Crystal record: Ni6Sn2BiSb (Pmm2)

This crystal was derived from Ni6In2BiSb (Pmm2; itself made from Ni3InSb by substitution) by replacing In by Sn.

Structure relaxed by PBEsol in the program GPAW. Relaxed separately: the machine-learned potential SevenNet-l3i5.

Computing times, on virtual CPUs of a shared server
Method | k-points | One run
PBEsol (GPAW) | 8×6×4 | 3.4 min on 8 CPUs
r2SCAN (VASP) | 8×6×4 | not given
SevenNet-l3i5 | n/a | 1 s on 1 CPU
One run is the wall time to compute the 10-atom cell from scratch, at fixed geometry with those k-points, plus any analysis of its bands, orbitals and charges, which differs between methods.

The density of states is a broadened average over interpolated bands, and can be 20% or more from the value at the Fermi level itself. The properties listed below are for a state with no moment on Ni.

Property | Method and value
Formation energy (eV/atom) | PBEsol gives −0.126, SevenNet-l3i5 gives −0.098
Volume per atom (Å³) | PBEsol gives 15.50, SevenNet-l3i5 gives 16.29
Density of states within 0.4 eV of E_F (states/eV per atom) | PBEsol gives 0.52

It has no band gap in PBEsol, and the states at the Fermi level are mainly Ni d. Local-orbital PBE in the program SIESTA disagrees on the formation energy, giving 0.078 eV/atom.

At 0 K, SevenNet-l3i5 finds it unstable, with imaginary vibration at the zone centre (down to 26i cm⁻¹).

data_Ni6Sn2BiSb
_symmetry_space_group_name_H-M 'Pmm2'
_symmetry_Int_Tables_number 25
_cell_length_a 4.184
_cell_length_b 5.123
_cell_length_c 7.229
_cell_angle_alpha 90
_cell_angle_beta 90
_cell_angle_gamma 90
loop_
_atom_site_label
_atom_site_fract_x
_atom_site_fract_y
_atom_site_fract_z
Ni1 0 0.248 0.1722
Ni2 0.5 0.5 0.0086
Ni3 0.5 0.2461 0.6592
Ni4 0 0.5 0.4927
Sn1 0.5 0 0.0021
Sn2 0 0 0.499
Sb1 0.5 0.5 0.3359
Bi1 0 0.5 0.8321